Ti3AlIr4Co16 (P-43m)

This crystal was modelled from TiIrCo4 (F-43m) by replacing 25% of the Ti by Al in an ordered pattern.

VASP relaxed the cell in r2SCAN, with PBE PAW potentials (Al, Ti_sv, Co, Ir), a 450 eV cutoff, Gaussian smearing of 0.1 eV. A copy was also relaxed with PBEsol (VASP).

Computing times, on virtual CPUs of a shared Intel Xeon server
Method | k-points | One run
r2SCAN (VASP) | 5×5×5 | not given
PBEsol (VASP) | 5×5×5 | not given
revTPSS (VASP) | 5×5×5 | not given
PBEsol+DMFT (w2dynamics) | 6×6×6 | 26 min on 16 CPUs
One run is the wall time to compute the 24-atom cell from scratch, at fixed geometry with those k-points, plus any analysis of its bands, orbitals and charges, which differs between methods. DMFT's k-points and times are for primitive cells, which can have fewer atoms, and one run covers its bands and all the iterations of its loop.

r2SCAN tends to overstate a metal's moments. The density of states is a broadened average over interpolated bands, and can be 20% or more from the value at the Fermi level itself. The spins were started parallel, and another order may lie lower.

Formation energy (eV/atom): PBEsol gives −0.193
Spin moment per atom (μB): PBEsol gives 1.00
Volume per atom (Å³): PBEsol gives 11.70
Density of states within 0.4 eV of E_F (states/eV per atom): PBEsol gives 1.27

Dynamical mean-field theory (PBEsol+DMFT in w2dynamics; U = 7.3 eV and J = 0.88 eV on Co d; U = 3.7 eV and J = 0.57 eV on Ti d) describes the paramagnet at 600 K. Such results depend on U and J. The paramagnet is a Fermi liquid. It has a mass enhancement of 1.9 and no large unscreened d moment.

The crystal is cubic, P-43m (No. 215), with a = 6.621 Å. Its sites are Al 1a (0, 0, 0); Ti 3c (0, 1/2, 1/2); Co 4e (0.375, 0.375, 0.625), 12i (0.125, 0.125, 0.628); Ir 4e (0.252, 0.252, 0.252).